Relaxed structures: Sn2Ge9Si5

In Sn2Ge9Si5, one Ge atom in 27 (site 2 of 9) was replaced by Ga or Bi. All runs used one cell of 48 atoms, in which the atoms and the lattice relaxed.

Sn2Ge9Si5 (Cm), relaxed in r2SCAN (our DFT code):
{"group": "Cm", "cell": {"a": 6.986, "b": 4.034, "c": 26.558, "beta": 95.04}, "sites": [["Ge", "2a", 0.0004, 0, 0.0011], ["Ge", "2a", 0.0008, 0.5, 0.5023], ["Ge", "2a", 0.0966, 0, 0.2898], ["Ge", "2a", 0.2475, 0, 0.7423], ["Ge", "2a", 0.2529, 0.5, 0.2588], ["Ge", "2a", 0.3443, 0.5, 0.533], ["Ge", "2a", 0.3733, 0, 0.1198], ["Ge", "2a", 0.4694, 0.5, 0.9086], ["Ge", "2a", 0.4697, 0, 0.4092], ["Si", "2a", 0.0905, 0.5, 0.7713], ["Si", "2a", 0.1268, 0, 0.3806], ["Si", "2a", 0.217, 0, 0.651], ["Si", "2a", 0.3433, 0, 0.0297], ["Si", "2a", 0.3746, 0.5, 0.624], ["Sn", "2a", 0.123, 0.5, 0.8694], ["Sn", "2a", 0.2197, 0.5, 0.1591]]}

Sn2Ge9Si5 (Cm), relaxed in PBEsol (our DFT code):
{"group": "Cm", "cell": {"a": 6.974, "b": 4.028, "c": 26.528, "beta": 95.04}, "sites": [["Ge", "2a", 0.0004, 0, 0.001], ["Ge", "2a", 0.0009, 0.5, 0.5025], ["Ge", "2a", 0.0967, 0, 0.29], ["Ge", "2a", 0.2474, 0, 0.7421], ["Ge", "2a", 0.253, 0.5, 0.2591], ["Ge", "2a", 0.3445, 0.5, 0.5332], ["Ge", "2a", 0.3732, 0, 0.1197], ["Ge", "2a", 0.4694, 0.5, 0.9085], ["Ge", "2a", 0.4698, 0, 0.4094], ["Si", "2a", 0.0904, 0.5, 0.7708], ["Si", "2a", 0.1269, 0, 0.3809], ["Si", "2a", 0.2168, 0, 0.6508], ["Si", "2a", 0.3433, 0, 0.0296], ["Si", "2a", 0.3746, 0.5, 0.6243], ["Sn", "2a", 0.1228, 0.5, 0.8687], ["Sn", "2a", 0.2198, 0.5, 0.1595]]}

Sn2Ge9Si5 (Cm), relaxed in HSE06 (our DFT code):
{"group": "Cm", "cell": {"a": 6.99, "b": 4.036, "c": 26.574, "beta": 95.03}, "sites": [["Ge", "2a", 0.0303, 0.5, 0.5908], ["Ge", "2a", 0.0306, 0, 0.0916], ["Ge", "2a", 0.1267, 0.5, 0.8801], ["Ge", "2a", 0.1556, 0, 0.4668], ["Ge", "2a", 0.2472, 0, 0.7415], ["Ge", "2a", 0.2525, 0.5, 0.2575], ["Ge", "2a", 0.4035, 0.5, 0.7105], ["Ge", "2a", 0.4992, 0, 0.4977], ["Ge", "2a", 0.4996, 0.5, 0.999], ["Si", "2a", 0.1253, 0, 0.3758], ["Si", "2a", 0.1568, 0.5, 0.9704], ["Si", "2a", 0.2829, 0.5, 0.3488], ["Si", "2a", 0.3732, 0.5, 0.6196], ["Si", "2a", 0.4095, 0, 0.2284], ["Sn", "2a", 0.2803, 0, 0.8411], ["Sn", "2a", 0.3769, 0, 0.1306]]}

Sn2Ge9Si5 (Cm), relaxed in LDA (CP2K):
{"group": "Cm", "cell": {"a": 6.89, "b": 3.978, "c": 26.16, "beta": 95.04}, "sites": [["Ge", "2a", 0.0003, 0, 0.0009], ["Ge", "2a", 0.0008, 0.5, 0.5022], ["Ge", "2a", 0.0965, 0, 0.2893], ["Ge", "2a", 0.2475, 0, 0.7427], ["Ge", "2a", 0.2529, 0.5, 0.2584], ["Ge", "2a", 0.3443, 0.5, 0.5328], ["Ge", "2a", 0.3734, 0, 0.1203], ["Ge", "2a", 0.4695, 0.5, 0.9084], ["Ge", "2a", 0.4697, 0, 0.4092], ["Si", "2a", 0.0905, 0.5, 0.7718], ["Si", "2a", 0.1268, 0, 0.3804], ["Si", "2a", 0.217, 0, 0.6512], ["Si", "2a", 0.3432, 0, 0.0297], ["Si", "2a", 0.3746, 0.5, 0.6241], ["Sn", "2a", 0.1233, 0.5, 0.8698], ["Sn", "2a", 0.2197, 0.5, 0.1589]]}

Ga substituting for Ge (site 2 of 9) in Sn2Ge9Si5 (Cm), 1 in 27, relaxed in r2SCAN (our DFT code):
48
Lattice="-6.0301 3.4817 -0.0001 6.0299 3.4814 0.0002 -2.0105 -1.1608 -26.5868" pbc="T T T"
Ge -4.021 2.321 -26.571
Ge -0.001 2.321 -26.571
Ge 4.019 2.321 -26.571
Si -2.011 1.16 -25.828
Si 2.009 1.16 -25.783
Si -0.001 4.642 -25.783
Ga -2.01 1.16 -23.475
Ge 2.009 1.16 -23.387
Ge 0 4.642 -23.387
Sn -0.043 0.024 -22.324
Sn -2.011 3.432 -22.324
Sn 2.052 3.506 -22.324
Ge -6.02 3.475 -19.691
Ge -2.011 3.493 -19.691
Ge 1.999 3.475 -19.69
Ge -4.014 2.317 -18.86
Ge -0.008 2.317 -18.86
Ge 4.02 2.329 -18.86
Si -4.018 2.32 -16.457
Si -0.003 2.32 -16.457
Si 4.02 2.323 -16.457
Ge -2.01 1.16 -15.689
Ge 2.009 1.16 -15.696
Ge 0 4.642 -15.696
Ge -2.01 1.161 -13.23
Ge 2.009 1.16 -13.235
Ge 0 4.642 -13.235
Ge -6.03 3.481 -12.412
Ge -2.011 3.482 -12.412
Ge 2.01 3.481 -12.412
Si -6.03 3.481 -10.005
Si -2.011 3.482 -10.005
Si 2.01 3.481 -10.004
Si -4.02 2.321 -9.281
Si -0.001 2.321 -9.286
Si 4.02 2.321 -9.281
Ge -4.02 2.321 -6.865
Ge 0 2.321 -6.872
Ge 4.02 2.321 -6.865
Si -2.008 1.162 -6.093
Si 2.007 1.162 -6.094
Si 0 4.639 -6.094
Sn -2.003 1.165 -3.499
Sn 2.003 1.165 -3.499
Sn 0 4.634 -3.499
Ge -6.03 3.47 -2.43
Ge -2.021 3.488 -2.43
Ge 2.02 3.487 -2.43

Ga substituting for Ge (site 2 of 9) in Sn2Ge9Si5 (Cm), 1 in 27, relaxed in PBEsol (our DFT code):
48
Lattice="-6.021 3.4766 -0.0002 6.0206 3.476 0.0004 -2.008 -1.1593 -26.5605" pbc="T T T"
Ge -4.018 2.319 -26.544
Ge 0.001 2.318 -26.543
Ge -2.008 5.79 -26.543
Si -2.008 1.158 -25.813
Si 2.006 1.158 -25.754
Si -0.001 4.634 -25.754
Ga -2.008 1.158 -23.463
Ge 2.006 1.158 -23.358
Ge -0.001 4.634 -23.358
Sn -0.05 0.027 -22.295
Sn -2.008 3.42 -22.295
Sn 2.054 3.504 -22.295
Ge -6.011 3.47 -19.668
Ge -2.008 3.488 -19.667
Ge 1.996 3.47 -19.667
Ge -4.007 2.313 -18.837
Ge -0.009 2.313 -18.837
Ge 4.013 2.326 -18.837
Si -4.012 2.316 -16.436
Si -0.003 2.316 -16.436
Si 4.013 2.32 -16.435
Ge -2.008 1.159 -15.67
Ge 2.006 1.158 -15.678
Ge -0.001 4.634 -15.678
Ge -2.007 1.159 -13.211
Ge 2.006 1.159 -13.216
Ge -0.001 4.634 -13.216
Ge -6.021 3.475 -12.396
Ge -2.008 3.477 -12.396
Ge 2.006 3.476 -12.396
Si -6.021 3.475 -9.99
Si -2.008 3.477 -9.99
Si 2.007 3.476 -9.99
Si -4.014 2.317 -9.277
Si -0.001 2.317 -9.283
Si 4.013 2.317 -9.276
Ge -4.014 2.317 -6.863
Ge -0.001 2.317 -6.872
Ge 4.013 2.317 -6.863
Si -2.004 1.16 -6.096
Si 2.003 1.16 -6.097
Si -0.001 4.631 -6.097
Sn -1.997 1.164 -3.51
Sn 1.998 1.164 -3.51
Sn 0 4.624 -3.51
Ge -6.021 3.462 -2.43
Ge -2.02 3.484 -2.43
Ge 2.02 3.484 -2.429

Ga substituting for Ge (site 2 of 9) in Sn2Ge9Si5 (Cm), 1 in 27, relaxed in HSE06 (our DFT code):
48
Lattice="-6.0336 3.4836 -0.0001 6.0335 3.4834 0.0002 -2.0117 -1.1615 -26.6095" pbc="T T T"
Ge -4.024 2.323 -26.6
Ge 0 2.323 -26.6
Ge -2.012 5.804 -26.6
Si -2.012 1.161 -25.864
Si 2.011 1.161 -25.811
Si -0.001 4.644 -25.811
Ga -2.012 1.161 -23.503
Ge 2.011 1.161 -23.409
Ge -0.001 4.644 -23.409
Sn -0.041 0.023 -22.34
Sn -2.012 3.436 -22.34
Sn 2.051 3.507 -22.34
Ge -6.024 3.477 -19.708
Ge -2.012 3.495 -19.708
Ge 2 3.477 -19.708
Ge -4.016 2.318 -18.876
Ge -0.008 2.318 -18.876
Ge 4.022 2.33 -18.876
Si -4.02 2.321 -16.47
Si -0.003 2.321 -16.47
Si 4.022 2.325 -16.469
Ge -2.011 1.161 -15.7
Ge 2.011 1.161 -15.707
Ge 0 4.644 -15.707
Ge -2.011 1.161 -13.237
Ge 2.011 1.161 -13.241
Ge 0 4.644 -13.241
Ge -6.033 3.483 -12.417
Ge -2.012 3.484 -12.416
Ge 2.011 3.483 -12.416
Si -6.033 3.483 -10.007
Si -2.012 3.484 -10.007
Si 2.011 3.483 -10.007
Si -4.022 2.322 -9.286
Si 0 2.322 -9.29
Si 4.022 2.322 -9.286
Ge -4.022 2.322 -6.868
Ge 0 2.322 -6.876
Ge 4.022 2.322 -6.868
Si -2.009 1.163 -6.097
Si 2.008 1.163 -6.097
Si 0 4.642 -6.097
Sn -2.003 1.166 -3.506
Sn 2.003 1.166 -3.506
Sn 0 4.636 -3.506
Ge -6.034 3.471 -2.442
Ge -2.022 3.49 -2.441
Ge 2.022 3.49 -2.441

Ga substituting for Ge (site 2 of 9) in Sn2Ge9Si5 (Cm), 1 in 27, relaxed in LDA (CP2K):
48
Lattice="-5.9497 3.4353 -0.0002 5.9495 3.4349 0.0004 -1.9843 -1.1456 -26.194" pbc="T T T"
Ge -3.968 2.29 -26.184
Ge -0.001 2.29 -26.183
Ge -1.984 5.724 -26.183
Si -1.984 1.144 -25.451
Si 1.982 1.144 -25.402
Si -0.001 4.579 -25.402
Ga -1.985 1.144 -23.121
Ge 1.982 1.144 -23.029
Ge -0.002 4.579 -23.029
Sn -0.042 0.022 -21.999
Sn -1.985 3.387 -21.999
Sn 2.022 3.457 -21.999
Ge -5.94 3.429 -19.41
Ge -1.984 3.447 -19.41
Ge 1.972 3.429 -19.41
Ge -3.96 2.286 -18.595
Ge -0.008 2.285 -18.595
Ge 3.966 2.298 -18.594
Si -3.964 2.288 -16.22
Si -0.003 2.288 -16.221
Si 3.966 2.293 -16.22
Ge -1.984 1.145 -15.459
Ge 1.982 1.145 -15.467
Ge -0.001 4.58 -15.467
Ge -1.983 1.145 -13.036
Ge 1.982 1.145 -13.041
Ge -0.001 4.58 -13.041
Ge -5.949 3.434 -12.234
Ge -1.984 3.436 -12.234
Ge 1.983 3.435 -12.234
Si -5.949 3.434 -9.855
Si -1.984 3.436 -9.855
Si 1.983 3.435 -9.855
Si -3.967 2.29 -9.138
Si -0.001 2.29 -9.143
Si 3.966 2.29 -9.137
Ge -3.966 2.29 -6.751
Ge -0.001 2.29 -6.759
Ge 3.966 2.29 -6.75
Si -1.981 1.147 -5.987
Si 1.98 1.147 -5.988
Si 0 4.577 -5.988
Sn -1.975 1.15 -3.435
Sn 1.976 1.15 -3.435
Sn 0 4.571 -3.435
Ge -5.949 3.422 -2.402
Ge -1.995 3.442 -2.402
Ge 1.995 3.442 -2.402

Bi substituting for Ge (site 2 of 9) in Sn2Ge9Si5 (Cm), 1 in 27, relaxed in r2SCAN (our DFT code):
48
Lattice="-6.0736 3.5048 -0.0031 6.0751 3.5075 0.0062 -2.0455 -1.181 -26.6621" pbc="T T T"
Si -2.051 1.153 -26.148
Si 2 1.154 -25.932
Si -0.025 4.66 -25.932
Bi -2.038 1.16 -23.486
Ge -4.064 4.664 -23.531
Ge -0.016 4.666 -23.528
Sn -5.906 3.389 -22.298
Sn 1.827 3.392 -22.296
Sn -2.04 3.708 -22.295
Ge -6.075 3.494 -19.654
Ge -2.034 3.51 -19.651
Ge 2.007 3.496 -19.651
Ge -4.055 2.328 -18.851
Ge -0.013 2.33 -18.848
Ge 4.04 2.337 -18.844
Si -4.053 2.328 -16.446
Si -0.015 2.329 -16.443
Si 4.041 2.34 -16.44
Ge -2.034 1.163 -15.685
Ge 2.016 1.164 -15.697
Ge -0.008 4.67 -15.697
Ge -2.032 1.164 -13.223
Ge 2.016 1.164 -13.23
Ge -0.008 4.669 -13.23
Ge -6.081 3.498 -12.427
Ge -2.033 3.503 -12.424
Ge 2.016 3.501 -12.421
Si -6.08 3.499 -10.019
Si -2.032 3.503 -10.016
Si 2.018 3.502 -10.014
Si -4.056 2.332 -9.315
Si -0.007 2.333 -9.318
Si 4.043 2.335 -9.309
Ge -4.057 2.332 -6.899
Ge -0.007 2.333 -6.903
Ge 4.042 2.334 -6.893
Si -2.03 1.165 -6.144
Si 2.015 1.166 -6.142
Si -0.007 4.668 -6.142
Sn -2.02 1.171 -3.547
Sn 2.011 1.172 -3.545
Sn -0.004 4.662 -3.545
Ge -6.078 3.488 -2.521
Ge -2.041 3.51 -2.518
Ge 2.032 3.51 -2.515
Ge -2.055 3.517 -0.069
Ge 2.045 3.518 -0.065
Ge -0.004 6.98 -0.065

Bi substituting for Ge (site 2 of 9) in Sn2Ge9Si5 (Cm), 1 in 27, relaxed in PBEsol (our DFT code):
48
Lattice="-6.0613 3.4972 -0.0022 6.0633 3.5006 0.0044 -2.0356 -1.1752 -26.6342" pbc="T T T"
Si -2.038 1.156 -26.117
Si 2.004 1.157 -25.91
Si -0.015 4.655 -25.91
Bi -2.029 1.161 -23.459
Ge 2.01 1.16 -23.511
Ge -0.01 4.659 -23.511
Sn -5.884 3.382 -22.266
Sn 1.825 3.386 -22.264
Sn -2.031 3.71 -22.263
Ge -6.062 3.488 -19.629
Ge -2.028 3.502 -19.627
Ge 2.005 3.49 -19.626
Ge -4.047 2.325 -18.825
Ge -0.01 2.326 -18.823
Ge 4.034 2.332 -18.82
Si -4.043 2.323 -16.422
Si -0.014 2.324 -16.42
Si 4.033 2.336 -16.417
Ge -2.029 1.161 -15.665
Ge 2.013 1.162 -15.681
Ge -0.007 4.66 -15.681
Ge -2.027 1.162 -13.203
Ge 2.013 1.163 -13.214
Ge -0.006 4.66 -13.214
Ge -6.067 3.491 -12.409
Ge -2.028 3.496 -12.407
Ge 2.013 3.494 -12.405
Si -6.066 3.493 -10.004
Si -2.026 3.496 -10.001
Si 2.016 3.496 -9.999
Si -4.045 2.328 -9.31
Si -0.005 2.329 -9.314
Si 4.037 2.332 -9.306
Ge -4.047 2.328 -6.896
Ge -0.005 2.329 -6.902
Ge 4.036 2.331 -6.892
Si -2.023 1.164 -6.148
Si 2.013 1.165 -6.146
Si -0.004 4.659 -6.146
Sn -2.011 1.171 -3.559
Sn 2.012 1.172 -3.558
Sn 0.001 4.654 -3.558
Ge -6.061 3.483 -2.518
Ge -2.031 3.506 -2.516
Ge 2.034 3.506 -2.514
Ge -2.048 3.511 -0.067
Ge 2.044 3.512 -0.065
Ge -0.001 6.967 -0.065

Bi substituting for Ge (site 2 of 9) in Sn2Ge9Si5 (Cm), 1 in 27, relaxed in HSE06 (our DFT code):
48
Lattice="-6.0752 3.5056 -0.0042 6.0769 3.5085 0.0084 -2.0534 -1.1855 -26.6651" pbc="T T T"
Si -2.062 1.147 -26.143
Si 1.991 1.149 -25.932
Si -0.034 4.656 -25.932
Bi -2.046 1.156 -23.489
Ge -4.072 4.66 -23.53
Ge -0.023 4.664 -23.526
Sn -5.921 3.39 -22.306
Sn 1.826 3.392 -22.303
Sn -2.048 3.698 -22.302
Ge -6.079 3.494 -19.666
Ge -2.037 3.509 -19.662
Ge 2.006 3.496 -19.663
Ge -4.059 2.328 -18.861
Ge -0.014 2.329 -18.858
Ge 4.039 2.336 -18.853
Si -4.056 2.327 -16.454
Si -0.016 2.328 -16.449
Si 4.04 2.339 -16.445
Ge -2.036 1.162 -15.691
Ge 2.014 1.163 -15.702
Ge -0.01 4.67 -15.702
Ge -2.035 1.163 -13.224
Ge 2.015 1.164 -13.23
Ge -0.009 4.67 -13.23
Ge -6.084 3.498 -12.426
Ge -2.036 3.502 -12.422
Ge 2.014 3.501 -12.418
Si -6.085 3.499 -10.016
Si -2.035 3.502 -10.012
Si 2.016 3.502 -10.008
Si -4.059 2.331 -9.313
Si -0.01 2.332 -9.314
Si 4.042 2.334 -9.305
Ge -4.061 2.331 -6.895
Ge -0.01 2.332 -6.898
Ge 4.04 2.333 -6.887
Si -2.034 1.164 -6.139
Si 2.012 1.164 -6.136
Si -0.01 4.667 -6.136
Sn -2.024 1.169 -3.546
Sn 2.009 1.17 -3.543
Sn -0.006 4.661 -3.543
Ge -6.083 3.488 -2.523
Ge -2.044 3.509 -2.519
Ge 2.029 3.509 -2.514
Ge -2.058 3.517 -0.066
Ge 2.043 3.517 -0.06
Ge -0.007 6.98 -0.062

Bi substituting for Ge (site 2 of 9) in Sn2Ge9Si5 (Cm), 1 in 27, relaxed in LDA (CP2K):
48
Lattice="-5.9884 3.4564 -0.0035 5.9893 3.4579 0.007 -2.0195 -1.166 -26.2416" pbc="T T T"
Si -2.024 1.136 -25.733
Si 1.97 1.137 -25.518
Si -0.026 4.594 -25.518
Bi -2.017 1.14 -23.101
Ge 1.976 1.141 -23.143
Ge -0.02 4.598 -23.143
Sn -5.831 3.342 -21.956
Sn -2.016 3.651 -21.953
Sn 1.797 3.342 -21.95
Ge -5.992 3.446 -19.36
Ge 1.978 3.447 -19.353
Ge -2.007 3.459 -19.356
Ge -4.001 2.296 -18.57
Ge -0.014 2.297 -18.566
Ge 3.982 2.301 -18.563
Si -3.997 2.295 -16.194
Si -0.016 2.295 -16.191
Si 3.982 2.306 -16.187
Ge 1.986 1.146 -15.454
Ge -0.01 4.603 -15.454
Ge -2.007 1.146 -15.442
Ge -2.006 1.147 -13.017
Ge 1.986 1.147 -13.024
Ge -0.009 4.603 -13.024
Ge -5.997 3.449 -12.239
Ge -2.007 3.453 -12.236
Ge 1.985 3.451 -12.232
Si -5.996 3.45 -9.86
Si -2.005 3.453 -9.857
Si 1.988 3.452 -9.853
Si -4 2.299 -9.165
Si -0.008 2.3 -9.167
Si 3.985 2.301 -9.158
Ge -4.001 2.299 -6.778
Ge -0.009 2.3 -6.782
Ge 3.984 2.3 -6.771
Si -2.003 1.148 -6.032
Si 1.985 1.149 -6.029
Si -0.009 4.601 -6.029
Sn -1.991 1.155 -3.478
Sn 1.985 1.155 -3.475
Sn -0.002 4.599 -3.475
Ge -5.992 3.442 -2.485
Ge -2.01 3.461 -2.482
Ge 2.004 3.462 -2.478
Ge -2.027 3.47 -0.066
Ge 2.019 3.47 -0.062
Ge -0.003 6.881 -0.062
